Relaxed structures: C

The crystal structure of C was changed from C2/m to diamond or lonsdaleite. The composition was held, and the atoms and the lattice relaxed within each structure's symmetry.

C (C2/m), relaxed in HSE06 (VASP):
{"group": "C2/m", "cell": {"a": 7.011, "b": 2.503, "c": 4.267, "beta": 105.42}, "sites": [["C", "4i", 0.0183, 0, 0.1832], ["C", "4i", 0.0595, 0.5, 0.684], ["C", "4i", 0.2408, 0, 0.3904]]}

C (C2/m), relaxed in mBEEF (VASP):
{"group": "C2/m", "cell": {"a": 7.018, "b": 2.509, "c": 4.275, "beta": 105.37}, "sites": [["C", "4i", 0.0182, 0, 0.1831], ["C", "4i", 0.0594, 0.5, 0.6839], ["C", "4i", 0.241, 0, 0.3906]]}

C (Fd-3m), relaxed in HSE06 (VASP):
{"group": "Fd-3m", "origin": 2, "cell": {"a": 3.548}, "sites": [["C", "8b", 0.125, 0.125, 0.625]]}

C (Fd-3m), relaxed in mBEEF (VASP):
{"group": "Fd-3m", "origin": 2, "cell": {"a": 3.554}, "sites": [["C", "8b", 0.125, 0.125, 0.625]]}

C (P63/mmc), relaxed in HSE06 (VASP):
{"group": "P6_3/mmc", "cell": {"a": 2.495, "c": 4.152}, "sites": [["C", "4f", "1/3", "2/3", 0.0628]]}

C (P63/mmc), relaxed in mBEEF (VASP):
{"group": "P6_3/mmc", "cell": {"a": 2.5, "c": 4.158}, "sites": [["C", "4f", "1/3", "2/3", 0.0627]]}
